Relaxed structures: MgCdZn2Te4

In MgCdZn2Te4, one Te atom in 16 (next to 4 Zn) was replaced by Se or Bi. All runs used one cell of 32 atoms, in which the atoms and the lattice relaxed.

MgCdZn2Te4 (P3m1), relaxed in r2SCAN (our DFT code):
{"group": "P3m1", "cell": {"a": 4.444, "c": 14.733}, "sites": [["Cd", "1c", "2/3", "1/3", 0.5088], ["Mg", "1a", 0, 0, 0.2434], ["Te", "1a", 0, 0, 0.4329], ["Te", "1a", 0, 0, 0.9377], ["Te", "1c", "2/3", "1/3", 0.1747], ["Te", "1c", "2/3", "1/3", 0.7006], ["Zn", "1a", 0, 0, 0.7572], ["Zn", "1c", "2/3", "1/3", 0.9946]]}

MgCdZn2Te4 (P3m1), relaxed in BEEF-vdW (VASP):
{"group": "P3m1", "cell": {"a": 4.523, "c": 14.963}, "sites": [["Cd", "1c", "2/3", "1/3", 0.4924], ["Mg", "1a", 0, 0, 0.7568], ["Te", "1a", 0, 0, 0.0618], ["Te", "1a", 0, 0, 0.5682], ["Te", "1c", "2/3", "1/3", 0.3], ["Te", "1c", "2/3", "1/3", 0.8234], ["Zn", "1a", 0, 0, 0.2431], ["Zn", "1c", "2/3", "1/3", 0.0044]]}

MgCdZn2Te4 (P3m1), relaxed in r2SCAN+D4 (our DFT code):
{"group": "P3m1", "cell": {"a": 4.423, "c": 14.681}, "sites": [["Cd", "1b", "1/3", "2/3", 0.4909], ["Mg", "1a", 0, 0, 0.7565], ["Te", "1a", 0, 0, 0.0623], ["Te", "1a", 0, 0, 0.5672], ["Te", "1b", "1/3", "2/3", 0.2993], ["Te", "1b", "1/3", "2/3", 0.8254], ["Zn", "1a", 0, 0, 0.2428], ["Zn", "1b", "1/3", "2/3", 0.0055]]}

Se substituting for Te (next to 4 Zn) in MgCdZn2Te4 (P3m1), 1 in 16, relaxed in r2SCAN (our DFT code):
{"group": "P3m1", "cell": {"a": 8.847, "c": 14.679}, "sites": [["Cd", "1b", "1/3", "2/3", 0.5062], ["Cd", "3d", 0.3324, 0.1662, 0.5113], ["Mg", "1a", 0, 0, 0.2444], ["Mg", "3d", 0.5007, 0.0015, 0.242], ["Se", "1a", 0, 0, 0.9381], ["Te", "1a", 0, 0, 0.4336], ["Te", "1b", "1/3", "2/3", 0.1749], ["Te", "1b", "1/3", "2/3", 0.6985], ["Te", "3d", 0.0004, 0.5002, 0.9376], ["Te", "3d", 0.3307, 0.1654, 0.1719], ["Te", "3d", 0.3308, 0.1654, 0.7035], ["Te", "3d", 0.5013, 0.0026, 0.4324], ["Zn", "1a", 0, 0, 0.7675], ["Zn", "1b", "1/3", "2/3", 0.9942], ["Zn", "3d", 0.0014, 0.5007, 0.7574], ["Zn", "3d", 0.3199, 0.16, 0.9913]]}

Se substituting for Te (next to 4 Zn) in MgCdZn2Te4 (P3m1), 1 in 16, relaxed in PBEsol (our DFT code):
{"group": "P3m1", "cell": {"a": 8.774, "c": 14.577}, "sites": [["Cd", "1b", "1/3", "2/3", 0.5066], ["Cd", "3d", 0.3324, 0.1662, 0.5121], ["Mg", "1a", 0, 0, 0.2454], ["Mg", "3d", 0.5009, 0.0018, 0.2426], ["Se", "1a", 0, 0, 0.9376], ["Te", "1a", 0, 0, 0.4352], ["Te", "1b", "1/3", "2/3", 0.174], ["Te", "1b", "1/3", "2/3", 0.6984], ["Te", "3d", 0.0003, 0.5002, 0.9373], ["Te", "3d", 0.3305, 0.1652, 0.1707], ["Te", "3d", 0.3308, 0.1654, 0.7037], ["Te", "3d", 0.5014, 0.0028, 0.4337], ["Zn", "1a", 0, 0, 0.767], ["Zn", "1b", "1/3", "2/3", 0.9935], ["Zn", "3d", 0.0015, 0.5008, 0.757], ["Zn", "3d", 0.3198, 0.1599, 0.9902]]}

Se substituting for Te (next to 4 Zn) in MgCdZn2Te4 (P3m1), 1 in 16, relaxed in BEEF-vdW (VASP):
{"group": "P3m1", "cell": {"a": 9.005, "c": 14.91}, "sites": [["Cd", "1b", "1/3", "2/3", 0.5045], ["Cd", "3d", 0.332, 0.166, 0.5101], ["Mg", "1a", 0, 0, 0.2438], ["Mg", "3d", 0.5004, 0.0009, 0.2419], ["Se", "1a", 0, 0, 0.9389], ["Te", "1a", 0, 0, 0.4322], ["Te", "1b", "1/3", "2/3", 0.1763], ["Te", "1b", "1/3", "2/3", 0.6975], ["Te", "3d", 0.0004, 0.5002, 0.9379], ["Te", "3d", 0.3307, 0.1654, 0.7029], ["Te", "3d", 0.3311, 0.1656, 0.1742], ["Te", "3d", 0.5014, 0.0028, 0.4313], ["Zn", "1a", 0, 0, 0.7677], ["Zn", "1b", "1/3", "2/3", 0.9948], ["Zn", "3d", 0.0019, 0.501, 0.757], ["Zn", "3d", 0.3207, 0.1604, 0.993]]}

Se substituting for Te (next to 4 Zn) in MgCdZn2Te4 (P3m1), 1 in 16, relaxed in r2SCAN+D4 (our DFT code):
{"group": "P3m1", "cell": {"a": 8.805, "c": 14.628}, "sites": [["Cd", "1b", "1/3", "2/3", 0.5063], ["Cd", "3d", 0.3323, 0.1662, 0.5117], ["Mg", "1a", 0, 0, 0.2445], ["Mg", "3d", 0.5008, 0.0016, 0.2421], ["Se", "1a", 0, 0, 0.9381], ["Te", "1a", 0, 0, 0.4335], ["Te", "1b", "1/3", "2/3", 0.1749], ["Te", "1b", "1/3", "2/3", 0.6985], ["Te", "3d", 0.0004, 0.5002, 0.9376], ["Te", "3d", 0.3307, 0.1653, 0.1717], ["Te", "3d", 0.3307, 0.1654, 0.7036], ["Te", "3d", 0.5013, 0.0027, 0.4322], ["Zn", "1a", 0, 0, 0.7676], ["Zn", "1b", "1/3", "2/3", 0.9943], ["Zn", "3d", 0.0015, 0.5007, 0.7574], ["Zn", "3d", 0.3199, 0.1599, 0.9911]]}

Se substituting for Te (next to 4 Zn) in MgCdZn2Te4 (P3m1), 1 in 16, relaxed in HSE06 (our DFT code):
{"group": "P3m1", "cell": {"a": 8.878, "c": 14.691}, "sites": [["Cd", "1b", "1/3", "2/3", 0.5054], ["Cd", "3d", 0.3325, 0.1662, 0.5102], ["Mg", "1a", 0, 0, 0.2448], ["Mg", "3d", 0.5007, 0.0014, 0.2422], ["Se", "1a", 0, 0, 0.9383], ["Te", "1a", 0, 0, 0.434], ["Te", "1b", "1/3", "2/3", 0.1759], ["Te", "1b", "1/3", "2/3", 0.6979], ["Te", "3d", 0.0002, 0.5001, 0.938], ["Te", "3d", 0.3308, 0.1654, 0.1732], ["Te", "3d", 0.3308, 0.1654, 0.7026], ["Te", "3d", 0.5012, 0.0024, 0.4327], ["Zn", "1a", 0, 0, 0.7669], ["Zn", "1b", "1/3", "2/3", 0.9945], ["Zn", "3d", 0.0012, 0.5006, 0.7569], ["Zn", "3d", 0.32, 0.16, 0.9917]]}

Bi substituting for Te (next to 4 Zn) in MgCdZn2Te4 (P3m1), 1 in 16, spin-polarized, relaxed in r2SCAN (our DFT code):
{"group": "P3m1", "cell": {"a": 8.881, "c": 14.828}, "sites": [["Bi", "1a", 0, 0, 0.9345], ["Cd", "1b", "1/3", "2/3", 0.5117], ["Cd", "3d", 0.3347, 0.1674, 0.5077], ["Mg", "1a", 0, 0, 0.2438], ["Mg", "3d", 0.0023, 0.5011, 0.2448], ["Te", "1a", 0, 0, 0.4325], ["Te", "1b", "1/3", "2/3", 0.1729], ["Te", "1b", "1/3", "2/3", 0.702], ["Te", "3d", 0.0024, 0.5012, 0.4328], ["Te", "3d", 0.3349, 0.1675, 0.698], ["Te", "3d", 0.3355, 0.1677, 0.1766], ["Te", "3d", 0.5003, 0.0005, 0.937], ["Zn", "1a", 0, 0, 0.7556], ["Zn", "1b", "1/3", "2/3", 0.9937], ["Zn", "3d", 0.3358, 0.1679, 0.998], ["Zn", "3d", 0.5011, 0.0023, 0.7563]]}

Bi substituting for Te (next to 4 Zn) in MgCdZn2Te4 (P3m1), 1 in 16, spin-polarized, relaxed in PBEsol (our DFT code):
{"group": "P3m1", "cell": {"a": 8.804, "c": 14.727}, "sites": [["Bi", "1a", 0, 0, 0.9342], ["Cd", "1b", "1/3", "2/3", 0.5131], ["Cd", "3d", 0.3347, 0.1673, 0.5083], ["Mg", "1a", 0, 0, 0.244], ["Mg", "3d", 0.003, 0.5015, 0.2457], ["Te", "1a", 0, 0, 0.4335], ["Te", "1b", "1/3", "2/3", 0.1711], ["Te", "1b", "1/3", "2/3", 0.7026], ["Te", "3d", 0.0027, 0.5014, 0.4342], ["Te", "3d", 0.3348, 0.1674, 0.698], ["Te", "3d", 0.3361, 0.1681, 0.1754], ["Te", "3d", 0.5005, 0.001, 0.9365], ["Zn", "1a", 0, 0, 0.7551], ["Zn", "1b", "1/3", "2/3", 0.992], ["Zn", "3d", 0.3351, 0.1675, 0.9971], ["Zn", "3d", 0.5012, 0.0025, 0.7563]]}

Bi substituting for Te (next to 4 Zn) in MgCdZn2Te4 (P3m1), 1 in 16, spin-polarized, relaxed in BEEF-vdW (VASP):
{"group": "P3m1", "cell": {"a": 9.044, "c": 15.067}, "sites": [["Bi", "1a", 0, 0, 0.9355], ["Cd", "1b", "1/3", "2/3", 0.5109], ["Cd", "3d", 0.3351, 0.1676, 0.5059], ["Mg", "1a", 0, 0, 0.2438], ["Mg", "3d", 0.0025, 0.5012, 0.2444], ["Te", "1a", 0, 0, 0.4315], ["Te", "1b", "1/3", "2/3", 0.1744], ["Te", "1b", "1/3", "2/3", 0.7016], ["Te", "3d", 0.0028, 0.5014, 0.4314], ["Te", "3d", 0.335, 0.1675, 0.6969], ["Te", "3d", 0.3355, 0.1677, 0.179], ["Te", "3d", 0.5004, 0.0007, 0.9373], ["Zn", "1a", 0, 0, 0.756], ["Zn", "1b", "1/3", "2/3", 0.9941], ["Zn", "3d", 0.3363, 0.1682, 0], ["Zn", "3d", 0.5015, 0.0031, 0.7559]]}

Bi substituting for Te (next to 4 Zn) in MgCdZn2Te4 (P3m1), 1 in 16, spin-polarized, relaxed in r2SCAN+D4 (our DFT code):
{"group": "P3m1", "cell": {"a": 8.838, "c": 14.777}, "sites": [["Bi", "1a", 0, 0, 0.9345], ["Cd", "1b", "1/3", "2/3", 0.5122], ["Cd", "3d", 0.3347, 0.1673, 0.5079], ["Mg", "1a", 0, 0, 0.2437], ["Mg", "3d", 0.0024, 0.5012, 0.245], ["Te", "1a", 0, 0, 0.4323], ["Te", "1b", "1/3", "2/3", 0.1726], ["Te", "1b", "1/3", "2/3", 0.7022], ["Te", "3d", 0.0025, 0.5012, 0.4326], ["Te", "3d", 0.3348, 0.1674, 0.698], ["Te", "3d", 0.3356, 0.1678, 0.1765], ["Te", "3d", 0.5003, 0.0006, 0.9369], ["Zn", "1a", 0, 0, 0.7555], ["Zn", "1b", "1/3", "2/3", 0.9934], ["Zn", "3d", 0.3358, 0.1679, 0.998], ["Zn", "3d", 0.5012, 0.0024, 0.7564]]}
